Relaxed structures: Na3ClI2

One point defect at a time was put into Na3ClI2: Na vacancy (next to 3 Cl and 3 I); Cl vacancy; Na interstitial. The perfect cell has 24 atoms. Its lattice was held, and the atoms relaxed.

A neutral Na vacancy (next to 3 Cl and 3 I) in Na3ClI2 (P-3m1), 24-atom cell, spin-polarized, relaxed in PBE (VASP):
{"group": "P3m1", "cell": {"a": 8.839, "c": 10.835}, "sites": [["Cl", "1b", "1/3", "2/3", 0.0015], ["Cl", "3d", 0.3556, 0.1778, 0.9925], ["I", "1a", 0, 0, 0.6814], ["I", "1c", "2/3", "1/3", 0.3255], ["I", "3d", 0.0053, 0.5026, 0.6784], ["I", "3d", 0.166, 0.332, 0.317], ["Na", "1b", "1/3", "2/3", 0.496], ["Na", "1c", "2/3", "1/3", 0.8574], ["Na", "3d", 0.1606, 0.3211, 0.8787], ["Na", "3d", 0.3317, 0.1659, 0.5009], ["Na", "3d", 0.5052, 0.0103, 0.1316]]}

A neutral Cl vacancy in Na3ClI2 (P-3m1), 24-atom cell, spin-polarized, relaxed in PBE (VASP):
{"group": "P-3m1", "cell": {"a": 8.839, "c": 10.835}, "sites": [["Cl", "3e", 0, 0.5, 0], ["I", "2d", "1/3", "2/3", 0.3234], ["I", "6i", 0.166, 0.332, 0.6811], ["Na", "1b", 0, 0, 0.5], ["Na", "2d", "1/3", "2/3", 0.8589], ["Na", "3f", 0, 0.5, 0.5], ["Na", "6i", 0.1704, 0.3407, 0.1411]]}

A neutral Na interstitial in Na3ClI2 (P-3m1), 24-atom cell, spin-polarized, relaxed in PBE (VASP):
25
Lattice="8.8387 0 0 -4.4193 7.6545 0 0 0 10.8354" pbc="T T T"
Cl 0.015 0.013 0.142
Cl 4.373 0.027 0.149
Cl 2.206 3.808 0.142
Cl 6.493 3.906 0.281
Na 4.381 2.543 1.616
Na -0.025 2.566 1.584
Na -2.222 6.416 1.616
Na 2.214 6.376 1.72
I 2.202 1.28 3.544
I 6.624 1.271 3.545
I 0.001 5.11 3.545
I 4.412 5.107 3.567
Na -2.204 3.824 5.27
Na 2.222 3.831 5.393
Na 0.009 7.649 5.411
Na 4.423 7.642 5.393
I 0.126 2.479 7.326
I 2.243 6.36 7.325
I 4.36 2.497 7.388
I -2.192 6.458 7.388
Na -2.141 3.788 8.562
Na 2.198 1.283 9.524
Na 6.608 0.854 9.574
Na 0.355 5.332 9.574
Na 4.142 5.263 9.611
